Relaxed structures: Y5InAl2

One point defect at a time was put into Y5InAl2: Al-on-Y antisite (4-fold site); Y vacancy (9-fold site); In vacancy. The perfect cell has 32 atoms. Its lattice was held, and the atoms relaxed.

Y5InAl2 (Fmmm), relaxed in r2SCAN:
{"group": "Fmmm", "cell": {"a": 11.136, "b": 11.136, "c": 14.391}, "sites": [["Al", "8g", 0.1214, 0, 0.5], ["Al", "8h", 0, 0.1212, 0], ["In", "8f", 0.25, 0.25, 0.25], ["Y", "8e", 0.25, 0.25, 0], ["Y", "16m", 0, 0.1684, 0.3544], ["Y", "16n", 0.1683, 0, 0.1455]]}

Y5InAl2 (Fmmm), relaxed in PBEsol:
{"group": "Fmmm", "cell": {"a": 11.004, "b": 11.004, "c": 14.17}, "sites": [["Al", "8g", 0.1221, 0, 0.5], ["Al", "8h", 0, 0.1223, 0], ["In", "8f", 0.25, 0.25, 0.25], ["Y", "8e", 0.25, 0.25, 0], ["Y", "16m", 0, 0.1677, 0.3532], ["Y", "16n", 0.1678, 0, 0.1468]]}

A neutral Al-on-Y antisite (4-fold site) in Y5InAl2 (Fmmm), 32-atom cell, relaxed in r2SCAN:
{"group": "C2/m", "cell": {"a": 11.136, "b": 14.391, "c": 11.136, "beta": 90.0}, "sites": [["Al", "2a", 0, 0, 0], ["Al", "4i", 0.1282, 0.5, 0.2475], ["Al", "4i", 0.1284, 0, 0.7518], ["Al", "4i", 0.2469, 0, 0.3712], ["Al", "4i", 0.2482, 0, 0.128], ["In", "4g", 0, 0.2555, 0], ["In", "4h", 0, 0.2492, 0.5], ["Y", "2b", 0, 0.5, 0], ["Y", "2c", 0, 0, 0.5], ["Y", "2d", 0, 0.5, 0.5], ["Y", "8j", 0.0762, 0.1423, 0.2427], ["Y", "8j", 0.0854, 0.354, 0.7495], ["Y", "8j", 0.2416, 0.1427, 0.9232], ["Y", "8j", 0.2489, 0.1459, 0.5846]]}

A neutral Al-on-Y antisite (4-fold site) in Y5InAl2 (Fmmm), 32-atom cell, relaxed in PBEsol:
{"group": "C2/m", "cell": {"a": 11.004, "b": 14.17, "c": 11.004, "beta": 90.0}, "sites": [["Al", "2a", 0, 0, 0], ["Al", "4i", 0.1264, 0, 0.7534], ["Al", "4i", 0.1273, 0.5, 0.2476], ["Al", "4i", 0.2466, 0, 0.1262], ["Al", "4i", 0.247, 0, 0.3722], ["In", "4g", 0, 0.2546, 0], ["In", "4h", 0, 0.2492, 0.5], ["Y", "2b", 0, 0.5, 0], ["Y", "2c", 0, 0, 0.5], ["Y", "2d", 0, 0.5, 0.5], ["Y", "8j", 0.0778, 0.1443, 0.2437], ["Y", "8j", 0.0862, 0.3527, 0.7494], ["Y", "8j", 0.2425, 0.1446, 0.9216], ["Y", "8j", 0.2491, 0.1473, 0.5854]]}

A neutral Y vacancy (9-fold site) in Y5InAl2 (Fmmm), 32-atom cell, relaxed in r2SCAN:
31
Lattice="-3.9372 3.9372 -7.1956 3.9372 -3.9372 -7.1956 -7.8744 -7.8744 0" pbc="T T T"
Y -4.114 -3.84 -14.114
Y -5.241 -6.631 -12.308
Y -2.523 -1.286 -12.309
In -7.852 -7.829 -10.805
In -3.906 -3.968 -10.795
Y -5.337 -1.4 -9.431
Y -5.254 -9.191 -9.325
Y -2.603 -6.541 -9.275
Y -1.38 -2.641 -9.287
Y -2.656 1.281 -9.323
Y -6.386 -5.273 -9.231
Y -7.871 -7.857 -7.25
Al -8.817 -4.88 -7.283
Al -3.026 -8.836 -7.191
Al -4.899 -6.963 -7.191
Al -0.876 -4.813 -7.173
Al -6.895 -2.958 -7.235
Al 0.987 -2.951 -7.25
Al -3.029 -1.001 -7.232
Al -4.938 0.908 -7.232
Y -3.84 -4.114 -6.919
Y -2.623 1.314 -5.151
Y -5.289 -9.226 -5.125
Y -6.631 -5.241 -5.113
Y -1.286 -2.523 -5.114
Y -5.272 -1.335 -5.121
In -7.829 -7.852 -3.61
In -3.968 -3.906 -3.599
Y -2.641 -1.38 -2.092
Y -5.273 -6.386 -2.035
Y -7.857 -7.871 -0.055

A neutral Y vacancy (9-fold site) in Y5InAl2 (Fmmm), 32-atom cell, relaxed in PBEsol:
31
Lattice="-3.8906 3.8906 -7.0849 3.8906 -3.8906 -7.0849 -7.7811 -7.7811 0" pbc="T T T"
Y -4.075 -3.795 -13.891
Y -5.171 -6.564 -12.1
Y -2.483 -1.276 -12.1
In -7.756 -7.745 -10.632
In -3.853 -3.92 -10.627
Y -5.278 -1.387 -9.323
Y -5.187 -9.078 -9.207
Y -1.346 -2.612 -9.16
Y -2.634 1.257 -9.2
Y -2.579 -6.469 -9.147
Y -6.327 -5.19 -9.122
Al -8.718 -4.828 -7.176
Al -2.986 -8.743 -7.075
Y -7.788 -7.757 -7.133
Al -4.853 -6.877 -7.075
Al -0.868 -4.758 -7.051
Al -6.797 -2.907 -7.12
Al 0.993 -2.898 -7.123
Al -2.998 -1.009 -7.138
Al -4.9 0.893 -7.138
Y -3.795 -4.075 -6.806
Y -2.61 1.28 -5.058
Y -5.203 -9.093 -5.003
Y -6.564 -5.171 -5.016
Y -1.276 -2.483 -5.015
Y -5.199 -1.308 -5.029
In -7.745 -7.756 -3.547
In -3.92 -3.853 -3.542
Y -2.612 -1.346 -2.075
Y -5.19 -6.327 -2.037
Y -7.757 -7.788 -0.048

A neutral In vacancy in Y5InAl2 (Fmmm), 32-atom cell, relaxed in r2SCAN:
{"group": "C222", "cell": {"a": 11.136, "b": 14.391, "c": 11.136}, "sites": [["Al", "4k", 0.25, 0.25, 0.1283], ["Al", "4k", 0.25, 0.25, 0.3733], ["Al", "8l", 0.1274, 0.251, 0.7527], ["In", "2b", 0, 0.5, 0], ["In", "2c", 0, 0.5, 0.5], ["In", "2d", 0, 0, 0.5], ["Y", "4g", 0, 0.2658, 0], ["Y", "4h", 0, 0.2557, 0.5], ["Y", "8l", 0.0801, 0.1067, 0.2519], ["Y", "8l", 0.0878, 0.3985, 0.25], ["Y", "8l", 0.2457, 0.1046, 0.9203], ["Y", "8l", 0.2463, 0.1043, 0.5864]]}

A neutral In vacancy in Y5InAl2 (Fmmm), 32-atom cell, relaxed in PBEsol:
{"group": "C222", "cell": {"a": 11.004, "b": 14.17, "c": 11.004}, "sites": [["Al", "4k", 0.25, 0.25, 0.1279], ["Al", "4k", 0.25, 0.25, 0.3741], ["Al", "8l", 0.1266, 0.2512, 0.7522], ["In", "2b", 0, 0.5, 0], ["In", "2c", 0, 0.5, 0.5], ["In", "2d", 0, 0, 0.5], ["Y", "4g", 0, 0.2671, 0], ["Y", "4h", 0, 0.2531, 0.5], ["Y", "8l", 0.0808, 0.1055, 0.2503], ["Y", "8l", 0.0876, 0.3996, 0.2507], ["Y", "8l", 0.2447, 0.1037, 0.9198], ["Y", "8l", 0.2473, 0.103, 0.5869]]}
